Trigonal H2ZrTeO6 from first principles

This crystal was modelled from H2HfWO6 (R-3; itself made from LiNbO3 by substitution) by replacing W by Te, then replacing Hf by Zr.

Method
The geometry is from r2SCAN (VASP, 520 eV cutoff) under symmetry constraints. Single-point runs followed with G0W0@PBEsol (VASP). Values from PBE (VASP) follow a separate relaxation.

Computing times, on virtual CPUs of a shared server
Method | k-points | One run
r2SCAN (VASP) | 7×7×7 | not given
r2SCAN (GPAW) | 7×7×7 | 6.4 min on 8 CPUs
PBE (VASP) | 7×7×7 | not given
mBJ (VASP) | 7×7×7 | not given
HSE06@PBE (GPAW) | 4×4×4 | 3.4 min on 2 CPUs
G0W0@PBEsol (VASP) | 3×3×3 | not given
One run is the wall time to compute the 10-atom cell from scratch, at fixed geometry with those k-points, plus any analysis of its bands, orbitals and charges, which differs between methods.

A machine-learned potential finds that this structure, once disturbed, distorts and gains at least 190 meV per atom. The G0W0@PBEsol k-mesh misses a band edge, which was reached by a step of 0.37 eV along the r2SCAN bands. Spin-orbit coupling is left out of the properties listed below, though the crystal holds Te.

Structure
The crystal is trigonal (R-3). Its primitive cell in POSCAR format:
H2ZrTeO6
1.0
2.3264 1.3432 4.8868
-2.3264 1.3432 4.8868
0 -2.6863 4.8868
H O Zr Te
2 6 1 1
Direct
0.2404 0.2404 0.2404
0.7595 0.7595 0.7595
0.7367 0.0743 0.4539
0.4539 0.7367 0.0743
0.2633 0.9257 0.5461
0.9257 0.5461 0.2633
0.5461 0.2633 0.9257
0.0743 0.4539 0.7367
0 0 0
0.5 0.5 0.5

Stability
At 0 K, PBE finds a vibration that is very soft or unstable.

Properties
Property | r2SCAN | G0W0@PBEsol | PBE
Band gap (eV) | 3.35 | 4.61 | 2.50
Formation energy (eV/atom) | −1.648 | n/a | −1.457
Volume per atom (Å³) | 9.16 | n/a | 9.44
Harmonic-mean electron mass (m_e) | 1.029 | n/a | n/a

In r2SCAN the gap is indirect; the valence edge is mainly O p; the conduction edge is mainly Zr d, O p and Te s.